Relaxed structures from a DFT study of Ca on B's site in BN (P63/mmc)

They can include metastable forms and reference structures, such as a clean host or a free molecule. Learned potentials proposed many of the starting structures, and made any amorphous part.

A periodic cell (B99CaN100, charge +1, atomic moments summing to 1.5 μB), relaxed in r2SCAN+rVV10:
200
Lattice="12.5026 0 0 6.2513 10.8276 0 0 0 13.0573" pbc="T T T"
N 1.359 0.666 1.218
N 11.149 0.669 1.229
B 7.522 10.08 1.264
B 17.484 10.084 1.262
B 2.527 1.458 1.351
B 9.978 1.457 1.355
N 6.251 9.384 1.365
N 16.237 9.372 1.432
N 3.768 0.722 1.498
N 8.735 0.723 1.487
N 2.509 2.896 1.466
N 9.994 2.896 1.477
B 6.251 7.938 1.513
B 16.249 7.935 1.537
N 8.767 9.371 1.452
B 10.012 10.105 1.516
B 14.993 10.106 1.499
N 6.252 0.725 1.622
B 5.008 1.452 1.581
B 7.494 1.452 1.577
N 5.004 2.894 1.594
N 7.499 2.895 1.597
B 3.758 3.618 1.556
B 6.251 3.617 1.613
B 8.745 3.618 1.569
B 11.241 3.614 1.562
B 13.764 3.614 1.552
N 3.754 5.059 1.605
N 6.251 5.06 1.626
N 8.748 5.059 1.63
N 11.247 5.059 1.622
N 13.757 5.059 1.605
B 5.003 5.78 1.607
B 7.499 5.78 1.621
B 9.997 5.779 1.633
B 12.502 5.779 1.631
B 15.008 5.779 1.605
N 5.002 7.224 1.569
N 7.5 7.224 1.586
N 10.003 7.22 1.636
N 12.502 7.219 1.645
N 15.001 7.22 1.604
B 8.756 7.934 1.561
B 11.253 7.942 1.631
B 13.751 7.942 1.615
N 11.255 9.385 1.615
N 13.75 9.385 1.601
B 12.502 10.109 1.615
N 12.503 2.96 1.749
Ca 12.512 0.994 3.009
B 6.252 0.716 4.883
N 4.999 1.439 4.905
N 7.505 1.439 4.896
B 5.002 2.883 4.911
B 7.502 2.883 4.902
N 6.251 3.604 4.88
N 8.755 3.604 4.936
B 6.252 5.049 4.886
B 3.751 5.051 4.92
B 8.753 5.051 4.906
N 5.001 5.773 4.894
N 7.502 5.773 4.883
N 10.003 5.771 4.906
N 12.503 5.77 4.944
N 15.002 5.771 4.921
B 5 7.214 4.92
B 7.503 7.215 4.914
B 10.004 7.216 4.89
B 12.503 7.216 4.894
B 15.002 7.216 4.898
N 8.751 7.942 4.907
N 11.252 7.937 4.88
N 13.754 7.937 4.885
N 16.255 7.941 4.913
B 11.255 9.379 4.89
B 13.751 9.379 4.888
N 10.001 10.104 4.942
N 12.503 10.101 4.875
N 15.005 10.104 4.934
B 3.757 0.716 4.986
B 8.746 0.716 4.974
N 3.748 3.604 4.952
B 11.252 5.055 4.979
B 13.753 5.055 4.987
N 6.252 7.942 4.956
B 8.76 9.379 4.978
B 16.246 9.378 4.975
N 2.499 1.441 5.124
N 10.004 1.441 5.11
B 2.506 2.893 5.08
B 9.996 2.893 5.067
N 11.253 3.607 5.103
N 13.752 3.607 5.113
B 6.252 9.37 5.081
N 7.499 10.114 5.096
N 17.506 10.114 5.092
B 1.275 0.716 5.317
B 11.227 0.716 5.31
B 12.502 2.911 5.254
N 12.502 1.445 5.373
N 6.252 0.726 8.149
N 13.753 9.387 8.148
N 1.252 0.725 8.239
N 3.752 0.725 8.192
N 8.752 0.725 8.176
N 11.252 0.724 8.232
B 2.505 1.448 8.232
B 5.003 1.448 8.172
B 7.501 1.448 8.163
B 10 1.448 8.219
N 2.502 2.891 8.222
N 5.002 2.892 8.167
N 7.502 2.891 8.157
N 10.003 2.891 8.208
B 3.753 3.614 8.192
B 6.252 3.614 8.16
B 8.751 3.613 8.18
B 11.252 3.614 8.231
B 13.755 3.614 8.237
N 3.752 5.057 8.175
N 6.253 5.057 8.156
N 8.753 5.056 8.165
N 11.254 5.056 8.199
N 13.755 5.056 8.204
B 5.002 5.778 8.166
B 7.503 5.777 8.162
B 10.003 5.778 8.178
B 12.504 5.778 8.194
B 15.004 5.778 8.183
N 5.002 7.222 8.167
N 7.503 7.222 8.166
N 10.004 7.221 8.162
N 12.504 7.221 8.163
N 15.004 7.222 8.162
B 6.253 7.941 8.183
B 8.754 7.942 8.175
B 11.254 7.943 8.162
B 13.753 7.943 8.16
B 16.254 7.942 8.171
N 6.253 9.387 8.206
N 8.753 9.387 8.189
N 11.254 9.387 8.154
N 16.254 9.387 8.179
B 7.504 10.106 8.226
B 10.005 10.109 8.184
B 12.503 10.11 8.153
B 15.002 10.109 8.172
B 17.503 10.106 8.22
B 12.503 1.448 8.261
N 12.504 2.891 8.252
B 1.249 0.719 11.346
B 11.255 0.719 11.344
N 12.503 1.439 11.327
B 6.252 9.378 11.338
N 7.502 10.1 11.34
N 17.504 10.1 11.334
B 3.752 0.718 11.377
B 6.252 0.717 11.398
B 8.752 0.718 11.37
N 2.502 1.44 11.357
N 5.002 1.439 11.395
N 7.502 1.439 11.392
N 10.002 1.44 11.355
B 2.501 2.883 11.382
B 5.002 2.883 11.398
B 7.502 2.883 11.399
B 10.002 2.883 11.387
B 12.503 2.88 11.379
N 3.752 3.605 11.397
N 6.252 3.605 11.406
N 8.752 3.605 11.402
N 11.253 3.604 11.404
N 13.753 3.604 11.4
B 3.751 5.048 11.401
B 6.252 5.048 11.404
B 8.752 5.048 11.412
B 11.253 5.048 11.421
B 13.753 5.048 11.413
N 5.001 5.77 11.399
N 7.502 5.77 11.407
N 10.002 5.77 11.424
N 12.503 5.77 11.425
N 15.003 5.77 11.409
B 5.001 7.213 11.377
B 7.502 7.213 11.386
B 10.003 7.213 11.413
B 12.503 7.214 11.42
B 15.003 7.213 11.397
N 6.252 7.934 11.363
N 8.752 7.935 11.39
N 11.252 7.935 11.42
N 13.753 7.935 11.408
N 16.253 7.935 11.375
B 8.753 9.378 11.367
B 11.253 9.379 11.404
B 13.753 9.379 11.395
B 16.253 9.379 11.355
N 10.003 10.101 11.384
N 12.503 10.101 11.406
N 15.003 10.101 11.37

A periodic cell (B99CaN100, atomic moments summing to 0.8 μB), relaxed in r2SCAN+rVV10:
200
Lattice="12.5026 0 0 6.2513 10.8276 0 0 0 13.0573" pbc="T T T"
N 1.345 0.648 1.125
N 11.145 0.652 1.131
B 7.534 10.082 1.224
B 17.484 10.079 1.216
N 6.253 9.374 1.32
B 2.491 1.452 1.366
B 10.003 1.467 1.37
N 8.771 9.363 1.438
N 16.237 9.367 1.412
N 3.759 0.726 1.487
N 8.743 0.729 1.481
B 6.25 7.936 1.492
B 16.248 7.934 1.52
B 10.007 10.111 1.5
B 14.999 10.113 1.481
N 6.251 0.73 1.611
B 4.999 1.452 1.579
B 7.5 1.454 1.576
N 2.479 2.889 1.579
N 4.994 2.894 1.603
N 7.502 2.895 1.606
N 10.013 2.897 1.581
B 3.73 3.606 1.603
B 6.247 3.613 1.618
B 8.762 3.612 1.613
N 3.745 5.056 1.621
N 6.248 5.056 1.635
N 8.751 5.059 1.648
N 11.244 5.088 1.615
N 13.752 5.083 1.598
B 4.995 5.773 1.611
B 7.501 5.775 1.628
B 10.002 5.787 1.622
B 12.5 5.795 1.616
B 14.996 5.783 1.592
N 5 7.218 1.557
N 7.5 7.22 1.577
N 10.003 7.228 1.618
N 12.502 7.24 1.62
N 15 7.227 1.583
B 8.757 7.934 1.55
B 11.252 7.953 1.611
B 13.752 7.953 1.592
N 11.255 9.395 1.598
N 13.752 9.396 1.581
B 12.503 10.116 1.598
B 11.286 3.636 1.719
B 13.708 3.627 1.71
N 12.493 2.989 1.976
Ca 12.52 1.015 2.89
B 6.251 0.72 4.869
N 4.999 1.442 4.894
N 7.504 1.442 4.886
B 5 2.887 4.9
B 7.502 2.887 4.893
N 3.748 3.608 4.947
N 6.251 3.608 4.875
N 8.754 3.608 4.935
B 3.75 5.053 4.912
B 6.251 5.052 4.878
B 8.753 5.053 4.902
N 5.001 5.775 4.888
N 7.501 5.776 4.88
N 10.002 5.774 4.906
N 12.503 5.773 4.944
N 15.003 5.774 4.918
B 5 7.217 4.904
B 7.503 7.217 4.9
B 10.003 7.218 4.88
B 12.503 7.217 4.883
B 15.002 7.217 4.885
N 6.251 7.944 4.937
N 8.75 7.943 4.896
N 11.252 7.939 4.871
N 13.753 7.939 4.873
N 16.255 7.943 4.898
B 11.254 9.381 4.874
B 13.751 9.381 4.87
N 10.001 10.106 4.927
N 12.503 10.104 4.862
N 15.005 10.107 4.915
B 3.755 0.72 4.966
B 8.748 0.72 4.953
B 11.252 5.056 4.977
B 13.753 5.056 4.983
B 6.251 9.375 5.047
B 8.758 9.381 4.958
B 16.247 9.382 4.95
N 2.5 1.443 5.1
N 10.003 1.444 5.086
B 2.503 2.895 5.064
B 9.999 2.896 5.052
N 11.25 3.613 5.112
N 13.754 3.613 5.118
N 7.5 10.113 5.071
N 17.505 10.114 5.061
B 12.502 2.912 5.214
B 1.27 0.719 5.262
B 11.232 0.72 5.252
N 12.502 1.447 5.316
N 6.253 0.733 8.141
N 11.255 9.394 8.144
N 13.755 9.396 8.14
B 12.504 10.117 8.144
N 1.253 0.731 8.218
N 3.753 0.731 8.175
N 8.754 0.734 8.165
N 11.254 0.732 8.214
B 2.505 1.454 8.215
B 5.003 1.454 8.162
B 7.503 1.455 8.156
B 10.002 1.455 8.206
B 12.505 1.455 8.243
N 2.503 2.897 8.21
N 5.002 2.898 8.16
N 7.503 2.898 8.153
N 10.004 2.898 8.201
N 12.505 2.898 8.24
B 3.752 3.62 8.184
B 6.252 3.619 8.156
B 8.753 3.62 8.176
B 11.254 3.621 8.222
B 13.756 3.621 8.227
N 3.752 5.063 8.169
N 6.252 5.063 8.152
N 8.754 5.063 8.162
N 11.255 5.064 8.196
N 13.755 5.064 8.2
B 5.002 5.785 8.161
B 7.503 5.784 8.158
B 10.004 5.785 8.174
B 12.505 5.786 8.19
B 15.005 5.786 8.178
N 5.002 7.229 8.157
N 7.503 7.228 8.156
N 10.004 7.228 8.155
N 12.505 7.23 8.159
N 15.005 7.23 8.156
B 6.253 7.949 8.17
B 8.754 7.949 8.164
B 11.254 7.95 8.155
B 13.754 7.952 8.154
B 16.254 7.951 8.162
N 6.253 9.394 8.186
N 8.754 9.393 8.17
N 16.255 9.395 8.165
B 7.504 10.114 8.204
B 10.005 10.115 8.168
B 15.004 10.117 8.161
B 17.505 10.115 8.201
B 1.248 0.723 11.345
B 11.255 0.723 11.337
N 2.502 1.444 11.344
N 10.001 1.444 11.339
N 12.502 1.443 11.317
N 6.251 7.937 11.343
B 6.252 9.382 11.315
B 8.751 9.382 11.35
B 16.254 9.382 11.337
N 7.502 10.102 11.31
N 17.504 10.102 11.303
B 3.749 0.722 11.37
B 6.251 0.721 11.391
B 8.753 0.722 11.361
N 5.001 1.442 11.388
N 7.501 1.442 11.384
B 2.499 2.886 11.389
B 5.001 2.886 11.402
B 7.502 2.886 11.404
B 10.004 2.886 11.392
B 12.503 2.882 11.391
N 3.751 3.608 11.402
N 6.251 3.608 11.409
N 8.752 3.608 11.408
N 11.253 3.607 11.409
N 13.753 3.607 11.405
B 11.253 5.049 11.432
B 13.752 5.049 11.424
B 3.75 5.051 11.408
B 6.251 5.051 11.409
B 8.753 5.051 11.42
N 5.001 5.773 11.398
N 7.502 5.773 11.408
N 10.002 5.773 11.425
N 12.502 5.773 11.424
N 15.003 5.773 11.408
B 5.001 7.216 11.368
B 7.502 7.216 11.379
B 10.002 7.216 11.409
B 12.503 7.216 11.415
B 15.003 7.216 11.391
N 8.752 7.938 11.376
N 11.252 7.939 11.408
N 13.753 7.939 11.395
N 16.253 7.938 11.358
B 11.252 9.382 11.393
B 13.753 9.382 11.384
N 10.002 10.104 11.367
N 12.503 10.104 11.391
N 15.003 10.104 11.353

A periodic cell (B47CaN48, charge -1), relaxed in r2SCAN+rVV10:
96
Lattice="3.7508 -6.4965 6.5286 -7.5016 0 6.5286 -5.001 -8.662 0" pbc="T T T"
Ca -4.565 -7.009 0.521
B -1.254 -0.704 1.55
N -1.241 -3.624 1.711
B 0.009 -2.883 1.653
N -2.497 -1.456 1.716
N 0.023 -1.448 1.663
B -1.261 -5.072 1.767
B -2.487 -2.88 1.779
B -3.698 -9.403 1.877
N -2.502 -5.799 1.947
N -3.73 -3.576 1.884
B -2.455 -7.289 2.058
B -3.774 -5.018 2.066
N -3.614 -8.05 2.185
N -5.011 -5.647 2.153
N 1.268 -5.062 4.745
B -3.736 -12.281 4.798
N -2.479 -11.558 4.772
B -8.721 -7.951 4.845
N -4.976 -11.559 4.898
B -7.473 -10.113 4.921
B -4.976 -10.112 4.931
B -2.483 -10.109 4.9
N -8.729 -9.391 4.882
N -6.226 -9.39 4.932
N -1.229 -9.392 4.929
B -6.221 -7.945 4.933
N -7.481 -7.227 4.903
N 0.024 -7.224 4.915
B -7.478 -5.784 4.914
B 0.019 -5.781 4.881
B -6.231 -3.619 4.934
B -1.227 -3.616 4.939
N -4.981 -2.892 4.941
B -4.974 -1.454 4.86
N -3.726 -9.396 4.974
B -3.732 -7.946 4.954
B -1.23 -7.944 4.966
N -4.979 -7.225 4.994
N -2.475 -7.224 5.01
B -4.981 -5.786 4.955
B -2.479 -5.782 4.997
N -6.236 -5.059 4.976
N -3.727 -5.058 5.008
N -1.225 -5.059 4.959
B -3.728 -3.618 4.972
N -2.477 -2.893 4.96
N -2.587 -14.505 7.788
B -3.724 -13.751 8.055
N -6.229 -12.282 8.115
B -7.474 -11.567 8.109
B -4.961 -11.568 8.146
N -7.47 -10.127 8.145
B -6.225 -9.399 8.14
N -6.226 -7.953 8.136
N -3.743 -7.935 8.131
B -4.988 -7.223 8.108
B -2.489 -7.225 8.146
N -4.997 -5.782 8.104
N -2.496 -5.783 8.128
B -6.252 -5.061 8.137
B -3.742 -5.069 8.094
B -1.238 -5.065 8.147
N -6.239 -3.623 8.146
N -3.726 -3.632 8.1
B -4.978 -2.913 8.141
N -3.722 -12.277 8.175
N -9.955 -10.156 8.24
N -4.981 -10.115 8.151
B -3.739 -9.377 8.174
N -1.244 -7.936 8.211
B -7.473 -7.234 8.218
B 0.012 -7.221 8.21
N -7.497 -5.788 8.202
N -0.01 -5.781 8.19
N -2.503 -10.07 8.285
B -8.719 -9.411 8.25
B -1.24 -9.374 8.312
B -2.47 -11.526 8.399
N -8.687 -7.97 8.351
B -7.472 -14.457 11.142
N -8.734 -13.723 11.097
B -8.74 -12.264 11.161
B -4.998 -5.792 11.191
N -6.235 -13.725 11.29
B -6.225 -12.276 11.312
N -7.485 -11.559 11.306
B -3.734 -7.953 11.307
N -4.983 -7.23 11.259
N -2.479 -7.227 11.272
N -4.984 -11.558 11.404
B -7.484 -10.105 11.402
B -4.981 -10.113 11.412
N -6.232 -9.392 11.417
N -3.732 -9.389 11.411
B -6.234 -7.947 11.383

A periodic cell (B47CaN48, charge +1, net moment 2 μB), relaxed in HSE06:
96
Lattice="3.7508 -6.4965 6.5286 -7.5016 0 6.5286 -5.001 -8.662 0" pbc="T T T"
N -3.64 -8.011 1.299
B -3.739 -5.027 1.319
N -2.501 -5.775 1.406
N -0.003 -1.458 1.434
B -1.256 -0.742 1.449
B -1.251 -5.053 1.542
N -3.754 -3.591 1.465
B -2.5 -2.888 1.517
B -0.004 -2.898 1.543
N -2.512 -1.45 1.524
N -6.335 -7.984 1.554
N -1.255 -3.614 1.552
Ca -4.808 -7.097 2.984
N -2.505 -11.546 4.84
N 1.246 -5.051 4.849
B -3.754 -12.271 4.867
N -5.007 -11.546 4.917
B -2.496 -10.11 4.921
N -8.752 -9.385 4.896
N -1.252 -9.384 4.883
B -8.758 -7.944 4.914
B -1.245 -7.947 4.938
N -0.005 -7.219 4.875
B -0.001 -5.776 4.889
N -1.256 -5.054 4.939
B -6.253 -3.603 4.941
B -1.255 -3.609 4.93
N -5.002 -2.889 4.913
N -2.505 -2.889 4.928
B -5.005 -1.442 4.863
B -7.511 -10.108 4.957
B -5.007 -10.115 5.034
N -7.501 -7.221 5.042
B -7.51 -5.774 5.015
B -3.756 -3.602 4.969
N -6.255 -9.385 5.069
N -3.754 -9.383 5.058
N -2.508 -7.222 5.066
B -2.494 -5.771 5.058
N -6.251 -5.056 5.07
N -3.757 -5.058 5.081
B -6.277 -7.955 5.22
B -3.735 -7.959 5.253
N -5.006 -7.222 5.33
B -5.008 -5.753 5.263
N -1.261 -12.147 7.811
B -2.532 -11.524 7.911
B -11.246 -9.425 7.902
B -9.967 -7.219 7.874
B -3.779 -13.707 8.001
N -3.768 -12.264 7.991
B -5.015 -11.547 8.118
N -9.993 -10.128 8.055
N -2.515 -10.086 8.065
B -8.749 -9.395 8.096
B -1.258 -9.374 8.065
N -8.735 -7.95 8.054
N -1.258 -7.936 8.146
B -0.009 -7.218 8.098
N -0.021 -5.775 8.092
B -5.003 -2.903 8.148
N -6.259 -12.272 8.169
B -7.508 -11.554 8.193
N -7.505 -10.112 8.183
N -5.01 -10.107 8.185
B -6.258 -9.388 8.215
B -3.765 -9.378 8.175
N -6.256 -7.944 8.238
N -3.759 -7.938 8.233
B -7.498 -7.219 8.168
B -2.507 -7.216 8.209
N -7.51 -5.777 8.17
N -5.012 -5.775 8.245
N -2.511 -5.776 8.213
B -6.261 -5.054 8.208
B -3.758 -5.056 8.237
B -1.265 -5.051 8.162
N -6.258 -3.615 8.154
N -3.755 -3.616 8.203
B -5.009 -7.218 8.255
B -7.505 -14.435 11.339
N -8.753 -13.714 11.313
B -8.752 -12.273 11.34
N -7.499 -11.55 11.335
N -2.501 -7.219 11.347
B -5 -5.773 11.347
N -6.248 -13.716 11.358
B -6.25 -12.273 11.36
N -4.995 -11.552 11.406
B -7.498 -10.108 11.36
B -4.999 -10.107 11.38
N -6.249 -9.385 11.358
N -3.748 -9.387 11.385
B -6.251 -7.942 11.367
B -3.751 -7.94 11.355
N -5.002 -7.218 11.356

A periodic cell (B47CaN48, net moment 1 μB), relaxed in HSE06:
96
Lattice="3.7508 -6.4965 6.5286 -7.5016 0 6.5286 -5.001 -8.662 0" pbc="T T T"
B -1.239 -5.046 1.699
N -1.243 -3.601 1.683
B -2.498 -2.886 1.718
B 0.003 -2.859 1.673
N -2.525 -1.459 1.742
B -3.701 -9.374 1.845
N -2.474 -5.779 1.815
N -3.749 -3.602 1.751
N 0.005 -1.418 1.756
B -1.281 -0.704 1.834
N -6.373 -7.967 1.894
N -3.613 -7.984 1.945
B -2.442 -7.254 1.857
B -3.709 -5.043 1.89
N -5.013 -5.602 1.955
N 1.252 -5.054 4.741
B -3.755 -12.269 4.784
N -2.497 -11.551 4.761
B -4.994 -1.447 4.85
N -4.995 -11.553 4.887
B -7.497 -10.106 4.922
B -5 -10.105 4.915
B -2.503 -10.099 4.858
N -8.752 -9.384 4.884
N -6.249 -9.385 4.939
N -3.749 -9.387 4.924
N -1.25 -9.384 4.881
B -8.744 -7.943 4.856
B -6.248 -7.939 4.925
B -3.754 -7.938 4.925
B -1.254 -7.937 4.907
N -7.505 -7.216 4.925
N -2.499 -7.217 4.945
N 0.002 -7.217 4.872
B -7.503 -5.775 4.916
B -5.002 -5.779 4.949
B -2.5 -5.776 4.943
B -0.005 -5.777 4.85
N -6.255 -5.051 4.944
N -1.246 -5.053 4.917
B -6.253 -3.61 4.91
B -3.75 -3.61 4.94
B -1.249 -3.609 4.916
N -5.003 -2.885 4.912
N -2.498 -2.888 4.936
N -5.001 -7.217 4.967
N -3.75 -5.052 4.955
Ca -1.216 -13.79 6.95
N -6.263 -12.279 8.119
B -7.501 -11.555 8.099
N -7.485 -10.116 8.125
N -5.006 -10.111 8.142
B -6.246 -9.384 8.117
N -6.232 -7.941 8.111
N -3.755 -7.939 8.101
B -4.997 -7.215 8.083
B -2.505 -7.228 8.103
N -5.008 -5.771 8.082
N -2.521 -5.785 8.082
B -3.76 -5.058 8.067
B -1.278 -5.062 8.128
B -6.255 -5.04 8.111
N -6.252 -3.598 8.14
N -3.749 -3.619 8.088
B -4.992 -2.891 8.147
B -5.016 -11.554 8.182
N -9.966 -10.13 8.247
N -2.523 -10.092 8.243
B -8.727 -9.392 8.207
B -3.766 -9.379 8.152
B -1.258 -9.392 8.23
N -1.264 -7.955 8.156
B -7.472 -7.217 8.164
B -0.017 -7.229 8.213
N -7.492 -5.769 8.154
N -0.058 -5.788 8.215
B -3.802 -13.747 8.34
N -3.785 -12.277 8.31
N -8.688 -7.951 8.251
B -2.556 -11.532 8.389
B -7.482 -14.446 11.116
N -8.751 -13.714 11.059
B -8.754 -12.251 11.136
B -5.02 -5.783 11.121
N -6.254 -13.716 11.277
B -6.248 -12.268 11.307
N -7.505 -11.55 11.278
B -3.751 -7.945 11.292
N -5.001 -7.215 11.26
N -2.5 -7.215 11.266
N -5.007 -11.548 11.405
B -7.505 -10.098 11.367
B -5.003 -10.105 11.399
N -6.253 -9.382 11.393
N -3.753 -9.379 11.392
B -6.258 -7.941 11.359

A periodic cell (B47CaN48, charge -1), relaxed in HSE06:
96
Lattice="3.7508 -6.4965 6.5286 -7.5016 0 6.5286 -5.001 -8.662 0" pbc="T T T"
N -3.572 -8.017 1.126
B -1.293 -0.722 1.239
N 0.02 -1.436 1.35
N -3.736 -3.6 1.55
B -2.498 -2.9 1.496
B 0.012 -2.873 1.51
N -2.484 -5.791 1.598
B -1.248 -5.064 1.606
N -1.234 -3.612 1.557
B -3.766 -5.05 1.695
N -4.989 -5.648 1.962
Ca -4.967 -7.657 2.728
N 1.263 -5.065 4.834
B -4.988 -1.459 4.844
B -3.731 -12.289 4.883
N -4.985 -11.561 4.914
N -2.483 -11.563 4.889
B -7.492 -10.121 4.917
B -2.476 -10.127 4.939
N -8.733 -9.399 4.873
N -1.234 -9.399 4.907
B -8.741 -7.956 4.899
B -1.228 -7.958 4.928
N 0.015 -7.234 4.859
B 0.018 -5.788 4.867
N -1.236 -5.065 4.909
B -6.235 -3.623 4.911
B -3.736 -3.622 4.934
B -1.235 -3.623 4.907
N -4.983 -2.904 4.883
N -2.485 -2.9 4.905
B -4.984 -10.128 4.991
N -6.233 -9.393 4.998
N -3.735 -9.394 5.01
N -7.484 -7.233 5.005
N -2.484 -7.233 5.027
B -7.487 -5.784 4.98
B -2.481 -5.783 4.996
N -6.236 -5.065 5.026
N -3.732 -5.065 5.038
B -6.252 -7.955 5.129
B -3.718 -7.958 5.144
B -4.986 -5.77 5.095
N -4.984 -7.231 5.171
N -2.63 -14.5 7.679
B -11.165 -9.395 7.779
B -3.766 -13.751 7.936
N 1.232 -7.975 7.931
B -9.948 -7.257 7.938
N -9.942 -10.154 7.994
B -0.002 -7.231 8.021
N -0.038 -5.791 8.046
N -3.737 -12.289 8.141
N -2.502 -10.085 8.125
B -8.711 -9.402 8.083
B -1.241 -9.391 8.109
N -8.679 -7.96 8.092
N -1.25 -7.947 8.108
B -1.255 -5.068 8.146
N -6.236 -3.609 8.122
B -4.969 -2.91 8.108
N -6.236 -12.286 8.168
B -7.475 -11.565 8.179
B -4.97 -11.572 8.171
B -2.463 -11.543 8.243
N -7.467 -10.124 8.174
N -4.981 -10.118 8.197
B -6.222 -9.399 8.203
B -3.737 -9.384 8.165
N -6.217 -7.952 8.207
N -3.741 -7.938 8.18
B -7.463 -7.228 8.174
B -4.982 -7.219 8.211
B -2.488 -7.226 8.165
N -7.483 -5.781 8.168
N -4.994 -5.777 8.204
N -2.503 -5.787 8.184
B -3.741 -5.066 8.203
B -6.245 -5.05 8.176
N -3.724 -3.63 8.182
N -8.734 -13.729 11.35
B -3.734 -7.956 11.347
N -4.984 -7.237 11.336
N -2.482 -7.238 11.336
B -7.487 -14.451 11.389
N -6.229 -13.73 11.366
B -8.733 -12.294 11.397
B -6.235 -12.29 11.397
N -7.483 -11.566 11.393
N -4.981 -11.566 11.423
B -7.483 -10.126 11.403
B -4.983 -10.123 11.388
N -6.234 -9.402 11.37
N -3.732 -9.403 11.373
B -6.232 -7.957 11.364
B -4.981 -5.788 11.389

A periodic cell (B47CaN48, charge -2, net moment 1 μB), relaxed in HSE06:
96
Lattice="3.7508 -6.4965 6.5286 -7.5016 0 6.5286 -5.001 -8.662 0" pbc="T T T"
N -3.579 -8.015 1.106
B -1.295 -0.724 1.217
N 0.019 -1.435 1.348
B -2.493 -2.899 1.517
B 0.015 -2.869 1.516
N -2.48 -5.791 1.58
B -1.246 -5.066 1.604
N -3.731 -3.597 1.557
N -1.229 -3.613 1.563
B -3.761 -5.051 1.654
N -4.989 -5.658 1.842
Ca -5.018 -7.618 2.713
N 1.27 -5.067 4.836
B -3.729 -12.292 4.894
N -4.983 -11.57 4.931
N -2.48 -11.573 4.905
B -7.484 -10.12 4.927
N -8.735 -9.399 4.89
N -1.234 -9.398 4.917
B -8.744 -7.954 4.912
B -3.717 -7.949 4.922
N 0.027 -7.23 4.891
B 0.025 -5.787 4.888
N -1.224 -5.062 4.937
B -6.238 -3.624 4.92
B -3.734 -3.631 4.941
B -1.229 -3.626 4.927
N -4.985 -2.907 4.899
N -2.484 -2.902 4.919
B -4.986 -1.461 4.863
B -4.968 -10.13 5.006
B -2.489 -10.13 4.959
N -6.235 -9.395 4.997
N -3.733 -9.424 5.022
B -1.228 -7.944 4.959
N -7.496 -7.228 5.013
B -7.494 -5.784 4.984
B -2.466 -5.796 5.02
N -6.243 -5.063 5.026
N -3.732 -5.069 5.033
B -6.245 -7.944 5.133
N -2.452 -7.217 5.051
B -4.991 -5.781 5.102
N -5.001 -7.225 5.168
N -2.639 -14.509 7.591
B -11.167 -9.388 7.791
B -3.764 -13.757 7.884
B -9.958 -7.263 7.944
N -9.944 -10.151 8.021
N 1.235 -7.975 7.962
B -0.002 -7.232 8.037
N -3.735 -12.291 8.091
B -4.967 -11.573 8.149
N -2.502 -10.081 8.111
B -8.712 -9.401 8.106
B -3.737 -9.38 8.144
B -1.239 -9.389 8.11
N -8.682 -7.96 8.112
N -1.249 -7.947 8.125
N -0.035 -5.791 8.053
B -1.253 -5.068 8.144
N -6.235 -3.611 8.125
B -4.97 -2.907 8.118
N -6.234 -12.285 8.162
B -7.474 -11.566 8.179
B -2.46 -11.541 8.179
N -7.466 -10.126 8.184
N -4.98 -10.12 8.184
B -6.22 -9.4 8.201
N -6.218 -7.954 8.208
N -3.741 -7.938 8.178
B -7.465 -7.23 8.18
B -4.981 -7.22 8.194
B -2.491 -7.227 8.157
N -7.48 -5.782 8.167
N -4.992 -5.777 8.197
N -2.502 -5.786 8.184
B -6.242 -5.051 8.174
B -3.74 -5.065 8.197
N -3.724 -3.628 8.183
N -4.981 -7.238 11.343
B -7.489 -14.452 11.412
N -8.733 -13.733 11.359
N -6.234 -13.728 11.378
B -8.736 -12.297 11.413
B -6.24 -12.288 11.407
N -7.486 -11.565 11.404
N -4.988 -11.563 11.426
B -7.492 -10.121 11.414
B -4.989 -10.12 11.398
N -6.236 -9.4 11.386
N -3.735 -9.402 11.385
B -6.231 -7.953 11.381
B -3.733 -7.956 11.357
N -2.482 -7.24 11.352
B -4.979 -5.789 11.405
